Relaxed structures: Na5InF8

The crystal structure of Na5InF8 was changed from R-3m to I-4 or C2/m. The composition was held, and the atoms and the lattice relaxed within each structure's symmetry.

Na5InF8 (R-3m), started as R-3m, relaxed in HSE06 (VASP):
{"group": "R-3m", "cell": {"a": 6.61, "c": 16.75}, "sites": [["F", "6c", 0, 0, 0.2338], ["F", "18h", 0.0404, 0.5202, 0.7413], ["In", "3a", 0, 0, 0], ["Na", "6c", 0, 0, 0.3629], ["Na", "9d", 0, 0.5, 0.5]]}

Na5InF8 (R-3m), started as R-3m, relaxed in r2SCAN (VASP):
{"group": "R-3m", "cell": {"a": 6.539, "c": 16.511}, "sites": [["F", "6c", 0, 0, 0.2652], ["F", "18h", 0.0381, 0.5191, 0.2429], ["In", "3b", 0, 0, 0.5], ["Na", "6c", 0, 0, 0.1353], ["Na", "9e", 0, 0.5, 0]]}

Na5InF8 (R-3m), started as R-3m, relaxed in PBEsol+D3(BJ) (SIESTA):
{"group": "R-3m", "cell": {"a": 6.549, "c": 16.623}, "sites": [["F", "6c", 0, 0, 0.234], ["F", "18h", 0.0369, 0.5185, 0.7429], ["In", "3a", 0, 0, 0], ["Na", "6c", 0, 0, 0.3629], ["Na", "9d", 0, 0.5, 0.5]]}

Na5InF8 (I-4), relaxed in PBEsol (GPAW):
{"group": "I-4", "cell": {"a": 6.91, "c": 6.865}, "sites": [["F", "8g", 0.0577, 0.6753, 0.0349], ["F", "8g", 0.0607, 0.7951, 0.6839], ["In", "2d", 0, 0.5, 0.75], ["Na", "2a", 0, 0, 0], ["Na", "8g", 0.1144, 0.747, 0.3627]]}

Na5InF8 (I-4), relaxed in r2SCAN (VASP):
{"group": "I-4", "cell": {"a": 6.839, "c": 6.818}, "sites": [["F", "8g", 0.0567, 0.676, 0.0362], ["F", "8g", 0.0621, 0.7988, 0.6837], ["In", "2d", 0, 0.5, 0.75], ["Na", "2a", 0, 0, 0], ["Na", "8g", 0.1075, 0.7488, 0.3616]]}

Na5InF8 (I-4), relaxed in PBEsol+D3(BJ) (SIESTA):
{"group": "I-4", "cell": {"a": 6.837, "c": 6.825}, "sites": [["F", "8g", 0.0602, 0.675, 0.0353], ["F", "8g", 0.0641, 0.8013, 0.6854], ["In", "2d", 0, 0.5, 0.75], ["Na", "2a", 0, 0, 0], ["Na", "8g", 0.1128, 0.7482, 0.363]]}
